Relaxed structures: Ru3RhAl4

One point defect at a time was put into Ru3RhAl4: Al vacancy; Ru vacancy; Al-on-Rh antisite. The perfect cell has 32 atoms. Its lattice was held, and the atoms relaxed.

Ru3RhAl4 (Im-3m), relaxed in rSCAN (VASP):
{"group": "Im-3m", "cell": {"a": 5.964}, "sites": [["Al", "8c", 0.25, 0.25, 0.25], ["Rh", "2a", 0, 0, 0], ["Ru", "6b", 0, 0, 0.5]]}

A neutral Al vacancy in Ru3RhAl4 (Im-3m), 32-atom cell, relaxed in r2SCAN (our DFT code):
{"group": "R-3m", "cell": {"a": 8.429, "c": 20.647}, "sites": [["Al", "3b", 0, 0, 0.5], ["Al", "6c", 0, 0, 0.2511], ["Al", "9d", 0, 0.5, 0.5], ["Al", "9e", 0, 0.5, 0], ["Al", "18h", 0.001, 0.5005, 0.7515], ["Rh", "6c", 0, 0, 0.1255], ["Rh", "6c", 0, 0, 0.3749], ["Ru", "18h", 0.0004, 0.5002, 0.8755], ["Ru", "18h", 0.008, 0.504, 0.6274]]}

A neutral Al vacancy in Ru3RhAl4 (Im-3m), 32-atom cell, relaxed in PBEsol (Quantum ESPRESSO):
{"group": "R-3m", "cell": {"a": 8.414, "c": 20.61}, "sites": [["Al", "3b", 0, 0, 0.5], ["Al", "6c", 0, 0, 0.2509], ["Al", "9d", 0, 0.5, 0.5], ["Al", "9e", 0, 0.5, 0], ["Al", "18h", 0.0016, 0.5008, 0.7511], ["Rh", "6c", 0, 0, 0.125], ["Rh", "6c", 0, 0, 0.375], ["Ru", "18h", 0.0002, 0.5001, 0.8754], ["Ru", "18h", 0.0075, 0.5037, 0.627]]}

A neutral Al vacancy in Ru3RhAl4 (Im-3m), 32-atom cell, relaxed in rSCAN (VASP):
{"group": "R-3m", "cell": {"a": 8.434, "c": 20.658}, "sites": [["Al", "3b", 0, 0, 0.5], ["Al", "6c", 0, 0, 0.2511], ["Al", "9d", 0, 0.5, 0.5], ["Al", "9e", 0, 0.5, 0], ["Al", "18h", 0.0013, 0.5007, 0.7515], ["Rh", "6c", 0, 0, 0.1255], ["Rh", "6c", 0, 0, 0.3749], ["Ru", "18h", 0.0003, 0.5002, 0.8754], ["Ru", "18h", 0.0077, 0.5039, 0.6273]]}

A neutral Ru vacancy in Ru3RhAl4 (Im-3m), 32-atom cell, relaxed in r2SCAN (our DFT code):
{"group": "I4/mmm", "cell": {"a": 8.429, "c": 11.921}, "sites": [["Al", "16n", 0, 0.2513, 0.375], ["Al", "16n", 0, 0.2523, 0.1271], ["Rh", "4c", 0, 0.5, 0], ["Rh", "4e", 0, 0, 0.2499], ["Ru", "2b", 0, 0, 0.5], ["Ru", "4d", 0, 0.5, 0.25], ["Ru", "8f", 0.25, 0.25, 0.25], ["Ru", "8h", 0.2469, 0.2469, 0]]}

A neutral Ru vacancy in Ru3RhAl4 (Im-3m), 32-atom cell, relaxed in PBEsol (Quantum ESPRESSO):
{"group": "I4/mmm", "cell": {"a": 8.414, "c": 11.899}, "sites": [["Al", "16n", 0, 0.2497, 0.1256], ["Al", "16n", 0, 0.2508, 0.3751], ["Rh", "4c", 0, 0.5, 0], ["Rh", "4e", 0, 0, 0.2503], ["Ru", "2b", 0, 0, 0.5], ["Ru", "4d", 0, 0.5, 0.25], ["Ru", "8f", 0.25, 0.25, 0.25], ["Ru", "8h", 0.2479, 0.2479, 0]]}

A neutral Ru vacancy in Ru3RhAl4 (Im-3m), 32-atom cell, relaxed in rSCAN (VASP):
{"group": "I4/mmm", "cell": {"a": 8.434, "c": 11.927}, "sites": [["Al", "16n", 0, 0.2513, 0.375], ["Al", "16n", 0, 0.2521, 0.127], ["Rh", "4c", 0, 0.5, 0], ["Rh", "4e", 0, 0, 0.25], ["Ru", "2b", 0, 0, 0.5], ["Ru", "4d", 0, 0.5, 0.25], ["Ru", "8f", 0.25, 0.25, 0.25], ["Ru", "8h", 0.2469, 0.2469, 0]]}

A neutral Al-on-Rh antisite in Ru3RhAl4 (Im-3m), 32-atom cell, relaxed in r2SCAN (our DFT code):
{"group": "Fm-3m", "cell": {"a": 11.921}, "sites": [["Al", "4b", 0, 0, 0.5], ["Al", "32f", 0.1244, 0.1244, 0.1244], ["Al", "32f", 0.1298, 0.1298, 0.3702], ["Rh", "4a", 0, 0, 0], ["Rh", "8c", 0.25, 0.25, 0.25], ["Ru", "24d", 0, 0.25, 0.25], ["Ru", "24e", 0, 0, 0.257]]}

A neutral Al-on-Rh antisite in Ru3RhAl4 (Im-3m), 32-atom cell, relaxed in PBEsol (Quantum ESPRESSO):
{"group": "Fm-3m", "cell": {"a": 11.899}, "sites": [["Al", "4b", 0, 0, 0.5], ["Al", "32f", 0.1242, 0.1242, 0.1242], ["Al", "32f", 0.1296, 0.1296, 0.3704], ["Rh", "4a", 0, 0, 0], ["Rh", "8c", 0.25, 0.25, 0.25], ["Ru", "24d", 0, 0.25, 0.25], ["Ru", "24e", 0, 0, 0.2568]]}

A neutral Al-on-Rh antisite in Ru3RhAl4 (Im-3m), 32-atom cell, relaxed in rSCAN (VASP):
{"group": "Fm-3m", "cell": {"a": 11.927}, "sites": [["Al", "4b", 0, 0, 0.5], ["Al", "32f", 0.1243, 0.1243, 0.1243], ["Al", "32f", 0.1298, 0.1298, 0.3702], ["Rh", "4a", 0, 0, 0], ["Rh", "8c", 0.25, 0.25, 0.25], ["Ru", "24d", 0, 0.25, 0.25], ["Ru", "24e", 0, 0, 0.2571]]}
